Relaxed structures: SrCo2As2

Films of SrCo2As2 with (101) faces were cut to different thicknesses. Each has the bulk's composition, and bare surfaces. Indices refer to the conventional cell of the ordered crystal (I4/mmm). The in-plane lattice was held at the bulk's, and all atoms relaxed.

SrCo2As2 (I4/mmm), relaxed in PBE (VASP):
{"group": "I4/mmm", "cell": {"a": 3.891, "c": 12.08}, "sites": [["As", "4e", 0, 0, 0.356], ["Co", "4d", 0, 0.5, 0.25], ["Sr", "2a", 0, 0, 0]]}

The (101) surface of SrCo2As2 (I4/mmm), 3.7 Å film, relaxed in PBE (VASP):
5
Lattice="6.6385 0.0135 0 -1.1477 3.7176 0 0 0 15.6411" pbc="T T F"
As 0.332 2.138 6.496
Co 1.871 0.578 7.086
Sr 4.335 3.374 7.821
Co 1.307 2.44 8.555
As 2.847 0.879 9.146

The (101) surface of SrCo2As2 (I4/mmm), 7.4 Å film, relaxed in PBE (VASP):
10
Lattice="6.6385 0.0135 0 -1.1477 3.7176 0 0 0 19.3531" pbc="T T F"
As 1.108 2.378 6.494
Co 2.413 0.745 7.3
Sr 4.439 3.406 7.409
Co 1.196 2.405 8.88
As 2.827 0.873 9.504
As 5.834 1.801 9.849
Co 0.827 0.255 10.473
Sr 3.075 2.985 11.944
Co -0.39 1.915 12.053
As 0.915 0.283 12.859

The (101) surface of SrCo2As2 (I4/mmm), 11.1 Å film, relaxed in PBE (VASP):
15
Lattice="6.6385 0.0135 0 -1.1477 3.7176 0 0 0 23.065" pbc="T T F"
As 0.532 2.2 6.474
Co 1.984 0.613 7.136
Sr 4.401 3.395 7.577
Co 1.051 2.36 8.82
As 2.791 0.862 9.203
As 5.926 1.829 10.175
Co 1.022 0.316 10.637
Sr 3.179 3.017 11.533
Co -0.156 1.988 12.428
As 1.579 0.488 12.89
As 4.714 1.455 13.862
Co 5.307 3.674 14.245
Sr 1.956 2.64 15.488
Co 5.521 1.704 15.929
As 0.335 0.103 16.591
